Crystal record: SnZnGe2O6 (R3)

This crystal was derived from SnZnGe2O6 (R3; itself made from ZnGeO3 by substitution) by rearranging the Zn and Ge atoms into a pattern of space group R3.

The geometry is from r2SCAN (VASP, 520 eV cutoff) under symmetry constraints. Single-point runs followed with the hybrid HSE06 (VASP).

Computing times, on virtual CPUs of a shared Intel Xeon server
Method | k-points | One run
r2SCAN (VASP) | 7×7×7 | not given
r2SCAN (GPAW) | 7×7×7 | 58 min on 8 CPUs
HSE06 (VASP) | 4×4×4 | not given
One run is the wall time to compute the 20-atom cell from scratch, at fixed geometry with those k-points, plus any analysis of its bands, orbitals and charges, which differs between methods.

A machine-learned potential finds that this structure, once disturbed, distorts and gains at least 66 meV per atom.

The crystal is trigonal (R3). Its primitive cell in extended XYZ format, in Å:
20
Lattice="2.6397 4.572 0 2.6397 -4.572 0 -2.6397 1.524 -9.1429" pbc="T T T"
O 1.841 2.81 -3.585
O -1.141 0.894 -8.25
O 1.513 -3 -3.585
O 1.345 0.541 -8.25
O 1.925 0.19 -3.585
O -0.204 -1.435 -8.25
O 1.124 0.959 -1.336
O 1 4.383 -5.92
O 2.908 3.119 -1.336
O 0.656 1.515 -5.92
O 3.887 0.494 -1.336
O 0.984 -1.325 -5.92
Zn 2.64 1.524 -5.277
Zn 2.64 -1.524 -4.486
Ge 2.64 -1.524 -0.536
Ge 2.64 1.524 -2.301
Ge 0 0 -6.684
Ge 2.64 1.524 -9.106
Sn 0 3.048 -7.596
Sn 0 0 -2.883

Property | Method and value
Band gap (eV) | r2SCAN gives 0.33, HSE06 gives 0.94
Formation energy (eV/atom) | r2SCAN gives −1.501
Volume per atom (Å³) | r2SCAN gives 11.03
Harmonic-mean electron mass (m_e) | r2SCAN gives 0.586

In r2SCAN the gap is indirect; the valence edge is mainly O p and Sn s; the conduction edge is mainly Ge s and O p. The machine-learned potential SevenNet-l3i5 disagrees on the volume per atom, giving 11.82 Å³.

At 0 K, the machine-learned potential SevenNet-l3i5 finds it unstable, with imaginary vibration at the zone centre (down to 65i cm⁻¹). In r2SCAN another ordering, of space group R3, lies 176 meV/atom lower.